Crystal record: CsRbMnCl4 (I4mm)

The starting structure is that of Rb2MnCl4 (I4/mmm), with half of the Rb replaced by Cs in one ordered arrangement.

PBE: plane-wave DFT (VASP), gave the structure
PBE0: hybrid DFT (VASP), at the PBE geometry
r2SCAN: meta-GGA DFT (VASP), at the PBE geometry

Computing times, on virtual CPUs of a shared server
Method | k-points | One run
PBE (VASP) | 5×5×5 | 4 min on 1 CPU
r2SCAN (VASP) | 5×5×5 | 10 min on 2 CPUs
PBE0 (VASP) | 3×3×3 | 6.7 min on 6 CPUs
One run is the wall time to compute the 7-atom cell from scratch, at fixed geometry with those k-points, plus any analysis of its bands, orbitals and charges, which differs between methods.

The PBE0 k-mesh misses a band edge, which was reached by a step of 0.55 eV along the PBE bands. The formation energy's elemental references include antiferromagnetic fcc Mn. The spins were started parallel.

Property | Method and value
Band gap (eV) | PBE gives 1.41, PBE0 gives 5.14, r2SCAN gives 2.66
Formation energy (eV/atom) | PBE gives −1.652
Spin moment per atom (μB) | PBE gives 0.71, PBE0 gives 0.71, r2SCAN gives 0.71
Volume per atom (Å³) | PBE gives 31.78
Bulk modulus (GPa) | PBE gives 18
Harmonic-mean hole mass (m_e) | PBE gives 0.66, r2SCAN gives 0.69
Shear modulus (GPa) | PBE gives 8
Debye temperature from elasticity (K) | PBE gives 169

In PBE the valence edge is mainly Mn d and Cl p; the conduction edge is mainly Mn d.

At 0 K, PBE finds no imaginary vibration at the zone centre. In PBE an antiparallel order lies 67 meV per Mn atom lower and has a gap of 2.43 eV.

Tetragonal, I4mm (No. 107), with a = 5.158 Å, c = 16.725 Å
Cl 2a (0, 0, 0.1511), 2a (0, 0, 0.8498), 4b (0, 1/2, 0.4973)
Mn 2a (0, 0, 0.9998)
Rb 2a (0, 0, 0.3606)
Cs 2a (0, 0, 0.6440)

Mn has 6 Cl at 2.51 to 2.58 Å.